Relaxed structures: HfRuNiZn

The amount of Ti in HfRuNiZn was varied, by putting it in place of one Hf atom in cells of 32 and 16 atoms. In each cell the atoms and the lattice relaxed.

HfRuNiZn (Pmmm), relaxed in r2SCAN:
{"group": "Pmmm", "cell": {"a": 3.364, "b": 4.091, "c": 4.149}, "sites": [["Hf", "1a", 0, 0, 0], ["Ni", "1d", 0.5, 0, 0.5], ["Ru", "1f", 0.5, 0.5, 0], ["Zn", "1g", 0, 0.5, 0.5]]}

HfRuNiZn (Pmmm), relaxed in HSE06:
{"group": "Pmmm", "cell": {"a": 3.314, "b": 4.151, "c": 4.179}, "sites": [["Hf", "1a", 0, 0, 0], ["Ni", "1d", 0.5, 0, 0.5], ["Ru", "1f", 0.5, 0.5, 0], ["Zn", "1g", 0, 0.5, 0.5]]}

HfRuNiZn (Pmmm), relaxed in HSE12:
{"group": "Pmmm", "cell": {"a": 3.292, "b": 4.159, "c": 4.187}, "sites": [["Hf", "1a", 0, 0, 0], ["Ni", "1d", 0.5, 0, 0.5], ["Ru", "1f", 0.5, 0.5, 0], ["Zn", "1g", 0, 0.5, 0.5]]}

Ti substituting for Hf in HfRuNiZn (Pmmm), 12.5% Ti, relaxed in r2SCAN:
{"group": "Immm", "cell": {"a": 8.111, "b": 8.289, "c": 13.44}, "sites": [["Hf", "2b", 0, 0.5, 0.5], ["Hf", "2c", 0, 0, 0.5], ["Hf", "2d", 0, 0.5, 0], ["Hf", "4i", 0, 0, 0.2494], ["Hf", "4j", 0, 0.5, 0.2508], ["Ni", "8l", 0, 0.2472, 0.1226], ["Ni", "8l", 0, 0.2502, 0.3754], ["Ru", "8m", 0.2448, 0, 0.1221], ["Ru", "8m", 0.2499, 0.5, 0.1253], ["Ti", "2a", 0, 0, 0], ["Zn", "8k", 0.25, 0.25, 0.25], ["Zn", "8n", 0.2474, 0.2492, 0]]}

Ti substituting for Hf in HfRuNiZn (Pmmm), 12.5% Ti, relaxed in PBEsol:
{"group": "Immm", "cell": {"a": 8.032, "b": 8.223, "c": 13.477}, "sites": [["Hf", "2b", 0, 0.5, 0.5], ["Hf", "2c", 0, 0, 0.5], ["Hf", "2d", 0, 0.5, 0], ["Hf", "4i", 0, 0, 0.2495], ["Hf", "4j", 0, 0.5, 0.2509], ["Ni", "8l", 0, 0.2472, 0.1228], ["Ni", "8l", 0, 0.2502, 0.3755], ["Ru", "8m", 0.2447, 0, 0.122], ["Ru", "8m", 0.2498, 0.5, 0.1253], ["Ti", "2a", 0, 0, 0], ["Zn", "8k", 0.25, 0.25, 0.25], ["Zn", "8n", 0.2473, 0.2492, 0]]}

Ti substituting for Hf in HfRuNiZn (Pmmm), 12.5% Ti, relaxed in HSE06:
{"group": "Immm", "cell": {"a": 8.233, "b": 8.371, "c": 13.192}, "sites": [["Hf", "2b", 0, 0.5, 0.5], ["Hf", "2c", 0, 0, 0.5], ["Hf", "2d", 0, 0.5, 0], ["Hf", "4i", 0, 0, 0.2489], ["Hf", "4j", 0, 0.5, 0.2505], ["Ni", "8l", 0, 0.2469, 0.1223], ["Ni", "8l", 0, 0.2501, 0.3753], ["Ru", "8m", 0.245, 0, 0.1221], ["Ru", "8m", 0.25, 0, 0.3746], ["Ti", "2a", 0, 0, 0], ["Zn", "8k", 0.25, 0.25, 0.25], ["Zn", "8n", 0.2475, 0.2492, 0]]}

Ti substituting for Hf in HfRuNiZn (Pmmm), 12.5% Ti, relaxed in HSE12:
{"group": "Immm", "cell": {"a": 8.261, "b": 8.375, "c": 13.098}, "sites": [["Hf", "2b", 0, 0.5, 0.5], ["Hf", "2c", 0, 0, 0.5], ["Hf", "2d", 0, 0.5, 0], ["Hf", "4i", 0, 0, 0.2487], ["Hf", "4j", 0, 0.5, 0.2505], ["Ni", "8l", 0, 0.2468, 0.1221], ["Ni", "8l", 0, 0.2501, 0.3753], ["Ru", "8m", 0.2451, 0, 0.1221], ["Ru", "8m", 0.2499, 0, 0.3746], ["Ti", "2a", 0, 0, 0], ["Zn", "8k", 0.25, 0.25, 0.25], ["Zn", "8n", 0.2475, 0.2493, 0]]}

Ti substituting for Hf in HfRuNiZn (Pmmm), 25% Ti, relaxed in r2SCAN:
{"group": "Immm", "cell": {"a": 6.664, "b": 8.084, "c": 8.293}, "sites": [["Hf", "2b", 0, 0.5, 0.5], ["Hf", "2c", 0, 0, 0.5], ["Hf", "2d", 0, 0.5, 0], ["Ni", "8m", 0.2446, 0, 0.2474], ["Ru", "8n", 0.2447, 0.2449, 0], ["Ti", "2a", 0, 0, 0], ["Zn", "8l", 0, 0.2486, 0.2502]]}

Ti substituting for Hf in HfRuNiZn (Pmmm), 25% Ti, relaxed in PBEsol:
{"group": "Immm", "cell": {"a": 6.695, "b": 7.988, "c": 8.228}, "sites": [["Hf", "2b", 0, 0.5, 0.5], ["Hf", "2c", 0, 0, 0.5], ["Hf", "2d", 0, 0.5, 0], ["Ni", "8m", 0.245, 0, 0.2475], ["Ru", "8n", 0.2443, 0.2448, 0], ["Ti", "2a", 0, 0, 0], ["Zn", "8l", 0, 0.2485, 0.2503]]}

Ti substituting for Hf in HfRuNiZn (Pmmm), 25% Ti, relaxed in HSE06:
{"group": "Immm", "cell": {"a": 6.553, "b": 8.2, "c": 8.359}, "sites": [["Hf", "2b", 0, 0.5, 0.5], ["Hf", "2c", 0, 0, 0.5], ["Hf", "2d", 0, 0.5, 0], ["Ni", "8m", 0.2444, 0, 0.247], ["Ru", "8n", 0.2449, 0.245, 0], ["Ti", "2a", 0, 0, 0], ["Zn", "8l", 0, 0.2486, 0.2501]]}

Ti substituting for Hf in HfRuNiZn (Pmmm), 25% Ti, relaxed in HSE12:
{"group": "Immm", "cell": {"a": 6.518, "b": 8.217, "c": 8.357}, "sites": [["Hf", "2b", 0, 0.5, 0.5], ["Hf", "2c", 0, 0, 0.5], ["Hf", "2d", 0, 0.5, 0], ["Ni", "8m", 0.2444, 0, 0.247], ["Ru", "8n", 0.245, 0.245, 0], ["Ti", "2a", 0, 0, 0], ["Zn", "8l", 0, 0.2485, 0.2501]]}
